Relaxed structures: GaTe

One point defect at a time was put into a sheet of GaTe: Te-on-Ga antisite; Te vacancy; Ga-on-Te antisite. The perfect cell has 36 atoms. Its lattice was held, and the atoms relaxed.

A neutral Te-on-Ga antisite in a sheet of GaTe, 36-atom cell, relaxed in PBEsol (GPAW):
36
Lattice="12.1531 0 0 -6.0766 10.5249 0 0 0 18.1209" pbc="T T F"
Te 9.992 1.038 6.334
Te 2.124 1.048 6.447
Te 0.035 4.644 6.535
Te 6.111 8.082 6.47
Te 6.064 1.138 6.557
Te -1.974 8.079 6.621
Te 1.983 8.063 6.625
Te 4.016 4.661 6.659
Te 8.181 4.666 6.654
Ga -0.048 2.134 7.443
Ga 4.083 9.274 7.698
Ga 8.125 2.279 7.808
Ga -4.047 9.263 7.786
Ga 4.045 2.291 7.864
Ga 6.096 5.803 7.868
Ga 0.002 9.342 7.876
Ga -1.921 5.762 7.987
Ga 1.982 5.766 8.005
Te -0.375 2.906 9.922
Ga 4.146 9.325 10.124
Ga 8.08 2.314 10.248
Ga -4.066 9.387 10.21
Ga 3.994 2.303 10.301
Ga 6.094 5.816 10.3
Ga 0 9.378 10.311
Ga -1.885 5.845 10.45
Ga 1.952 5.888 10.473
Te 10.201 1.149 11.404
Te 1.951 1.143 11.472
Te 8.144 4.636 11.542
Te 6.096 8.179 11.512
Te 2.137 8.346 11.534
Te 6.069 1.191 11.563
Te 4.055 4.654 11.567
Te -2.08 8.301 11.57
Te 0.034 5.317 12.161

A neutral Ga-on-Te antisite in a sheet of GaTe, 36-atom cell, spin-polarized, relaxed in PBEsol (GPAW):
36
Lattice="12.1531 0 0 -6.0766 10.5249 0 0 0 18.1209" pbc="T T F"
Te 6.091 1.162 6.56
Te 10.113 1.162 6.56
Te -0.001 4.694 6.56
Te 4.052 4.694 6.56
Te 8.102 4.678 6.591
Te -2.012 8.177 6.56
Te 2.026 8.186 6.605
Te 6.063 8.177 6.56
Te 2.026 1.169 6.665
Ga 8.102 2.331 7.854
Ga -0.052 2.369 7.87
Ga 4.103 2.369 7.87
Ga 2.026 5.835 7.856
Ga -2.018 5.851 7.854
Ga 6.069 5.851 7.854
Ga -4.051 9.296 7.87
Ga -0.011 9.362 7.856
Ga 4.062 9.362 7.856
Ga 8.102 2.338 10.294
Ga -0.075 2.382 10.328
Ga 4.126 2.382 10.328
Ga -2.024 5.848 10.294
Ga 2.026 5.83 10.295
Ga 6.076 5.848 10.294
Ga -4.051 9.269 10.328
Ga -0.015 9.364 10.295
Ga 4.066 9.364 10.295
Ga 2.026 1.169 10.743
Te 2.026 8.186 11.547
Te 6.097 1.165 11.6
Te 10.107 1.165 11.6
Te -0.007 4.698 11.6
Te 4.058 4.698 11.6
Te 8.102 4.678 11.572
Te -2.011 8.17 11.6
Te 6.062 8.17 11.6
